Relaxed structures: Co3Ni3Cd2C2

Biaxial strain was applied to Co3Ni3Cd2C2 in the (110) plane. Positive strain is tensile. The atoms and the rest of the lattice relaxed, so that the only stress is the imposed one.

Co3Ni3Cd2C2 (P4mm), +0.5% biaxial strain in the (110) plane, spin-polarized, relaxed in PBE (VASP):
{"group": "Cmm2", "cell": {"a": 5.416, "b": 5.469, "c": 7.732}, "sites": [["C", "2b", 0, 0.5, 0.2516], ["C", "2b", 0, 0.5, 0.749], ["Cd", "2a", 0, 0, 0.4983], ["Cd", "2a", 0, 0, 0.9955], ["Co", "2b", 0, 0.5, 0.4963], ["Co", "4c", 0.25, 0.25, 0.7424], ["Ni", "2b", 0, 0.5, 0.0021], ["Ni", "4c", 0.25, 0.25, 0.2525]]}

Co3Ni3Cd2C2 (P4mm), +0.5% biaxial strain in the (110) plane, spin-polarized, relaxed in LDA (SIESTA) (doubtful):
{"group": "Cmm2", "cell": {"a": 5.297, "b": 5.346, "c": 7.565}, "sites": [["C", "2b", 0, 0.5, 0.2515], ["C", "2b", 0, 0.5, 0.7495], ["Cd", "2a", 0, 0, 0.498], ["Cd", "2a", 0, 0, 0.9955], ["Co", "2b", 0, 0.5, 0.4961], ["Co", "4c", 0.25, 0.25, 0.7428], ["Ni", "2b", 0, 0.5, 0.0024], ["Ni", "4c", 0.25, 0.25, 0.2518]]}

Co3Ni3Cd2C2 (P4mm), +1% biaxial strain in the (110) plane, spin-polarized, relaxed in PBE (VASP):
{"group": "Cmm2", "cell": {"a": 5.392, "b": 5.496, "c": 7.77}, "sites": [["C", "2b", 0, 0.5, 0.2517], ["C", "2b", 0, 0.5, 0.749], ["Cd", "2a", 0, 0, 0.4983], ["Cd", "2a", 0, 0, 0.9954], ["Co", "2b", 0, 0.5, 0.4963], ["Co", "4c", 0.25, 0.25, 0.7422], ["Ni", "2b", 0, 0.5, 0.0022], ["Ni", "4c", 0.25, 0.25, 0.2525]]}

Co3Ni3Cd2C2 (P4mm), +1% biaxial strain in the (110) plane, spin-polarized, relaxed in LDA (SIESTA) (doubtful):
{"group": "Cmm2", "cell": {"a": 5.274, "b": 5.372, "c": 7.603}, "sites": [["C", "2b", 0, 0.5, 0.2515], ["C", "2b", 0, 0.5, 0.7494], ["Cd", "2a", 0, 0, 0.4981], ["Cd", "2a", 0, 0, 0.9955], ["Co", "2b", 0, 0.5, 0.4959], ["Co", "4c", 0.25, 0.25, 0.7428], ["Ni", "2b", 0, 0.5, 0.0024], ["Ni", "4c", 0.25, 0.25, 0.252]]}

Co3Ni3Cd2C2 (P4mm), +1.5% biaxial strain in the (110) plane, spin-polarized, relaxed in PBE (VASP):
{"group": "Cmm2", "cell": {"a": 5.37, "b": 5.523, "c": 7.809}, "sites": [["C", "2b", 0, 0.5, 0.2519], ["C", "2b", 0, 0.5, 0.7491], ["Cd", "2a", 0, 0, 0.4982], ["Cd", "2a", 0, 0, 0.9953], ["Co", "2b", 0, 0.5, 0.4963], ["Co", "4c", 0.25, 0.25, 0.7422], ["Ni", "2b", 0, 0.5, 0.0023], ["Ni", "4c", 0.25, 0.25, 0.2525]]}

Co3Ni3Cd2C2 (P4mm), +1.5% biaxial strain in the (110) plane, spin-polarized, relaxed in LDA (SIESTA) (doubtful):
{"group": "Cmm2", "cell": {"a": 5.249, "b": 5.399, "c": 7.64}, "sites": [["C", "2b", 0, 0.5, 0.2515], ["C", "2b", 0, 0.5, 0.7494], ["Cd", "2a", 0, 0, 0.4982], ["Cd", "2a", 0, 0, 0.9954], ["Co", "2b", 0, 0.5, 0.4957], ["Co", "4c", 0.25, 0.25, 0.7428], ["Ni", "2b", 0, 0.5, 0.0024], ["Ni", "4c", 0.25, 0.25, 0.2521]]}

Co3Ni3Cd2C2 (P4mm), +1.5% biaxial strain in the (110) plane, other dimensions held, spin-polarized, relaxed in PBE (VASP):
{"group": "Cmm2", "cell": {"a": 5.441, "b": 5.523, "c": 7.809}, "sites": [["C", "2b", 0, 0.5, 0.2517], ["C", "2b", 0, 0.5, 0.7487], ["Cd", "2a", 0, 0, 0.4982], ["Cd", "2a", 0, 0, 0.9955], ["Co", "2b", 0, 0.5, 0.4963], ["Co", "4c", 0.25, 0.25, 0.7423], ["Ni", "2b", 0, 0.5, 0.0021], ["Ni", "4c", 0.25, 0.25, 0.2525]]}

Co3Ni3Cd2C2 (P4mm), +1.5% biaxial strain in the (110) plane, other dimensions held, spin-polarized, relaxed in LDA (SIESTA) (doubtful):
{"group": "Cmm2", "cell": {"a": 5.319, "b": 5.399, "c": 7.64}, "sites": [["C", "2b", 0, 0.5, 0.2512], ["C", "2b", 0, 0.5, 0.749], ["Cd", "2a", 0, 0, 0.4985], ["Cd", "2a", 0, 0, 0.9955], ["Co", "2b", 0, 0.5, 0.4955], ["Co", "4c", 0.25, 0.25, 0.7429], ["Ni", "2b", 0, 0.5, 0.0022], ["Ni", "4c", 0.25, 0.25, 0.2523]]}
